Relaxed structures: In4AlAs5

The amount of Mg in In4AlAs5 was varied, by putting it in place of one In atom (site 1 of 2) in cells of 20 and 10 atoms. In each cell the atoms and the lattice relaxed.

In4AlAs5 (I-4m2), relaxed in PBE+D3(BJ) (CP2K):
{"group": "I-4m2", "cell": {"a": 4.269, "c": 30.156}, "sites": [["Al", "2c", 0, 0.5, 0.25], ["As", "2a", 0, 0, 0], ["As", "4e", 0, 0, 0.2068], ["As", "4e", 0, 0, 0.3968], ["In", "4f", 0, 0.5, 0.0516], ["In", "4f", 0, 0.5, 0.6548]]}

Mg substituting for In (site 1 of 2) in In4AlAs5 (I-4m2), 12.5% Mg, relaxed in PBEsol (VASP):
20
Lattice="-4.1794 4.2323 0 -4.1776 -4.2304 0 2.0888 2.1152 15.2175" pbc="T T T"
In -6.268 0.001 1.603
In -2.089 0 1.6
As -6.249 2.118 3.124
As -2.108 2.115 3.124
In -4.178 -2.115 4.745
Mg -4.179 2.117 4.732
As -4.178 0.029 6.263
As -4.18 4.204 6.263
Al -6.268 0.001 7.592
Al -2.089 0 7.593
As -6.256 2.116 8.938
As -2.102 2.117 8.938
In -4.179 2.117 10.526
In 0 2.116 10.498
As -4.174 -0.007 12.072
As -0.004 0.008 12.072
In -2.09 4.232 13.645
In -2.089 0 13.661
As -2.091 2.123 15.201
As -2.089 6.341 15.201

Mg substituting for In (site 1 of 2) in In4AlAs5 (I-4m2), 25% Mg, relaxed in PBEsol (VASP):
10
Lattice="0 -4.1568 0 -4.181 0 0 2.0905 -2.0784 -15.4261" pbc="T T T"
In 0 -2.078 -13.823
As 0 -4.157 -12.269
Mg -2.091 -4.157 -10.67
As -2.091 -2.078 -9.037
Al 0 -2.078 -7.727
As 0 -4.157 -6.336
In -2.091 -4.157 -4.772
As -2.091 -2.078 -3.172
In 0 -2.078 -1.598
As 0 -4.157 -0.012
